Relaxed structures: Mg3Zn2O5

Biaxial strain was applied to Mg3Zn2O5 in the (001) plane. Positive strain is tensile. Indices refer to the conventional cell of the ordered crystal (C2/m). On the cubic axes of the simpler crystal in which Mg and Zn aren't told apart, (001) is of the type {311}. The atoms and the rest of the lattice relaxed, so that the only stress is the imposed one.

Mg3Zn2O5 (C2/m), -1.6% biaxial strain in the (001) plane, relaxed in PBE (VASP):
{"group": "C2/m", "cell": {"a": 9.894, "b": 2.983, "c": 7.437, "beta": 118.54}, "sites": [["Mg", "2b", 0, 0.5, 0], ["Mg", "4i", 0.1961, 0.5, 0.7986], ["O", "2d", 0, 0.5, 0.5], ["O", "4i", 0.1023, 0, 0.9046], ["O", "4i", 0.2008, 0.5, 0.2929], ["Zn", "4i", 0.1017, 0, 0.3975]]}

Mg3Zn2O5 (C2/m), -0.8% biaxial strain in the (001) plane, relaxed in PBE (VASP):
{"group": "C2/m", "cell": {"a": 9.974, "b": 3.007, "c": 7.425, "beta": 119.02}, "sites": [["Mg", "2b", 0, 0.5, 0], ["Mg", "4i", 0.1961, 0.5, 0.7982], ["O", "2d", 0, 0.5, 0.5], ["O", "4i", 0.1021, 0, 0.9044], ["O", "4i", 0.2011, 0.5, 0.2934], ["Zn", "4i", 0.1016, 0, 0.3977]]}

Mg3Zn2O5 (C2/m), +0.8% biaxial strain in the (001) plane, relaxed in PBE (VASP):
{"group": "C2/m", "cell": {"a": 10.135, "b": 3.056, "c": 7.411, "beta": 120.08}, "sites": [["Mg", "2b", 0, 0.5, 0], ["Mg", "4i", 0.1961, 0.5, 0.7976], ["O", "2d", 0, 0.5, 0.5], ["O", "4i", 0.1016, 0, 0.9038], ["O", "4i", 0.2019, 0.5, 0.2942], ["Zn", "4i", 0.1014, 0, 0.3982]]}

Mg3Zn2O5 (C2/m), +1.6% biaxial strain in the (001) plane, relaxed in PBE (VASP):
{"group": "C2/m", "cell": {"a": 10.215, "b": 3.08, "c": 7.41, "beta": 120.65}, "sites": [["Mg", "2b", 0, 0.5, 0], ["Mg", "4i", 0.1962, 0.5, 0.7973], ["O", "2d", 0, 0.5, 0.5], ["O", "4i", 0.1014, 0, 0.9034], ["O", "4i", 0.2024, 0.5, 0.2945], ["Zn", "4i", 0.1013, 0, 0.3985]]}

Mg3Zn2O5 (C2/m), +1.6% biaxial strain in the (001) plane, other dimensions held, relaxed in PBE (VASP):
{"group": "C2/m", "cell": {"a": 10.215, "b": 3.08, "c": 7.445, "beta": 119.93}, "sites": [["Mg", "2b", 0, 0.5, 0], ["Mg", "4i", 0.1961, 0.5, 0.7973], ["O", "2d", 0, 0.5, 0.5], ["O", "4i", 0.1016, 0, 0.9036], ["O", "4i", 0.2019, 0.5, 0.2945], ["Zn", "4i", 0.1014, 0, 0.3982]]}
